La2YGa (P4/mmm)

La2YGa was derived from La2YSn (P4/mmm) by replacing Sn by Ga.

Method
We optimised the atoms and lattice with plane-wave r2SCAN in our DFT code, keeping the symmetry. For comparison we relaxed it with the hybrid HSE06 (our DFT code).

Computing times, on virtual CPUs of a shared AMD EPYC server
Method | k-points | One run
r2SCAN (our DFT code) | 8×8×7 | 36 s on 1 CPU
r2SCAN+SOC (our DFT code) | 8×8×7 | 46 s on 1 CPU
SCAN+rVV10 (VASP) | 8×8×7 | not given
HSE06 (our DFT code) | 7×7×6 | 25 s on 4 CPUs
HSE12+SOC (our DFT code) | 7×7×6 | 1.7 min on 12 CPUs
One run is the wall time to compute the 4-atom cell from scratch, at fixed geometry with those k-points, plus any analysis of its bands, orbitals and charges, which differs between methods.

The plasma energy is the unscreened one, from the bands' slopes on the Fermi surface, which was sampled on a fine grid of its own, and not on the k-mesh. It is not the plasmon's energy, which is shifted by transitions between bands. Among metals that have been measured, Drude fits to optical data mostly come within 10% of such values for simple and noble metals. They are up to about 40% lower for transition metals and their compounds, and lower still for strongly correlated ones. The mean over directions is a root mean square. The product ρλ of resistivity and mean free path follows from the Fermi surface alone, which was sampled on a fine grid of its own, and not on the k-mesh. It assumes one mean free path λ for all electrons, and gives neither ρ nor λ by itself. The smaller it is, the less resistivity a thin film's or wire's surfaces add. As a guide to real films it is rough: among metals that have been measured, fits to resistivity against thickness match it for some, and are larger for most, at times tenfold. The mean over directions is a harmonic one. HSE06 tends to make a metal's bands too wide and its moments too large, so a GGA is often nearer to measurement.

Structure
data_La2YGa
_symmetry_space_group_name_H-M 'P4/mmm'
_symmetry_Int_Tables_number 123
_cell_length_a 4.755
_cell_length_b 4.755
_cell_length_c 5.097
_cell_angle_alpha 90
_cell_angle_beta 90
_cell_angle_gamma 90
loop_
_atom_site_label
_atom_site_fract_x
_atom_site_fract_y
_atom_site_fract_z
Y1 0 0 0
Ga1 0.5 0.5 0
La1 0 0.5 0.5

Properties
Property | r2SCAN | HSE06
Formation energy (eV/atom) | −0.292 | −0.275
Volume per atom (Å³) | 28.81 | 29.40
Drude plasma energy (mean over directions), in eV | 3.51 | n/a
Resistivity times mean free path, ρλ (mean over directions), in 10⁻¹⁶ Ω m² | 15.8 | n/a

It has no band gap in r2SCAN, and the states at the Fermi level are mainly La d and Y d. It has none in HSE06 or HSE12+SOC either.

Stability
At 0 K, PBEsol in our DFT code finds it unstable, with imaginary vibration at the zone centre (down to 37i cm⁻¹).